Hf3VN4 (Imm2)

This crystal was modelled from Hf3ZrN4 (Imm2; itself made from HfN by substitution) by replacing Zr by V.

The geometry is from r2SCAN (VASP, 520 eV cutoff) under symmetry constraints. Values from LDA (Quantum ESPRESSO) and the machine-learned potential PET-OMat-S follow a separate relaxation.

Computing times, on virtual CPUs of a shared server
Method | k-points | One run
r2SCAN (VASP) | 13×13×13 | not given
r2SCAN (GPAW) | 13×13×13 | 32 min on 8 CPUs
LDA (Quantum ESPRESSO) | 13×13×13 | not given
TPSS (VASP) | 13×13×13 | not given
PET-OMat-S | n/a | 1.1 s on 1 CPU
One run is the wall time to compute the 8-atom cell from scratch, at fixed geometry with those k-points, plus any analysis of its bands, orbitals and charges, which differs between methods.

The density of states is a broadened average over interpolated bands, and can be 20% or more from the value at the Fermi level itself.

{"space_group": "Imm2 (No. 44)", "abc_angstrom": [3.054, 10.769, 5.278], "angles": [90, 90, 90], "sites": [["N", "4d", 0, 0.3784, 0.0068], ["N", "4d", 0, 0.123, 0.9943], ["V", "2a", 0, 0, 0.6624], ["Hf", "2b", 0.5, 0, 0.169], ["Hf", "4d", 0, 0.2516, 0.3332]]}

At 0 K, PET-OMat-S finds no imaginary vibration in a supercell of 32 atoms.

Property | Method and value
Formation energy (eV/atom) | r2SCAN gives −1.711, LDA gives −1.900, PET-OMat-S gives −1.531
Volume per atom (Å³) | r2SCAN gives 10.85, LDA gives 10.45, PET-OMat-S gives 10.98
Bulk modulus (GPa) | PET-OMat-S gives 262
Density of states at E_F (states/eV per atom) | r2SCAN gives 0.42, LDA gives 0.41

It has no band gap in r2SCAN, and the states at the Fermi level are mainly Hf d and V d.